Trigonal Ti2TaAl3 from first principles

Ti2TaAl3 was derived from Ti2NbAl3 (P3m1; itself made from Ti by substitution) by replacing Nb by Ta.

The geometry is from r2SCAN (our DFT code, 500 eV cutoff) under symmetry constraints. Values from PBEsol (our DFT code) follow a separate relaxation.

Computing times, on virtual CPUs of a shared AMD EPYC server
Method | k-points | One run
r2SCAN (our DFT code) | 10×10×7 | 30 s on 1 CPU
PBEsol (our DFT code) | 10×10×7 | 17 s on 1 CPU
TPSS (Quantum ESPRESSO) | 10×10×7 | not given
HSE06 (our DFT code) | 8×8×6 | 36 s on 4 CPUs
One run is the wall time to compute the 6-atom cell from scratch, at fixed geometry with those k-points, plus any analysis of its bands, orbitals and charges, which differs between methods.

The plasma energy is the unscreened one, from the bands' slopes on the Fermi surface, which was sampled on a fine grid of its own, and not on the k-mesh. It is not the plasmon's energy, which is shifted by transitions between bands. Among metals that have been measured, Drude fits to optical data mostly come within 10% of such values for simple and noble metals. They are up to about 40% lower for transition metals and their compounds, and lower still for strongly correlated ones. The mean over directions is a root mean square. Spin-orbit coupling can matter with Ta: in tests on metals with 5d elements, it lowered the plasma energy by 5% typically and 17% at most. The resistivity is only the part that phonons cause in a perfect, ordered crystal, by the Boltzmann equation with harmonic phonons and no thermal expansion. In tests, half of 74 compounds measured 1.1 to 2 times r2SCAN's value, or 1.2 to 2.1 times PBEsol's, in part from their defects. A quarter measured more, carbides often several times as much, and a few about a third less than was computed. Spin-orbit coupling is left out, and can matter with Ta: in tests with Ta, W, Re, Ir and Pt, leaving it out put the resistivity 4 to 36% low. The mean over directions is the inverse of the mean conductivity, and is near a polycrystal's value.

The crystal is trigonal (P-3m1). Its primitive cell in fractional coordinates:
a, b, c = 4.526, 4.526, 5.501 Å; α, β, γ = 90°, 90°, 120°
Al 0.3333 0.6667 0.3333
Al 0.6667 0.3333 0.0986
Al 0 0 0.568
Ti 0 0 0.0487
Ti 0.6667 0.3333 0.6179
Ta 0.3333 0.6667 0.8333

Formation energy (eV/atom): r2SCAN gives −0.284, PBEsol gives −0.251
Volume per atom (Å³): r2SCAN gives 16.27, PBEsol gives 16.03
Resistivity from phonons at 300 K (mean over directions), in μΩ cm: r2SCAN gives 37.8, PBEsol gives 38.4
Drude plasma energy (mean over directions), in eV: r2SCAN gives 3.56, PBEsol gives 3.48

It has no band gap in r2SCAN. It has none in HSE06 either.

At 0 K, r2SCAN finds no imaginary vibration in a supercell of 108 atoms.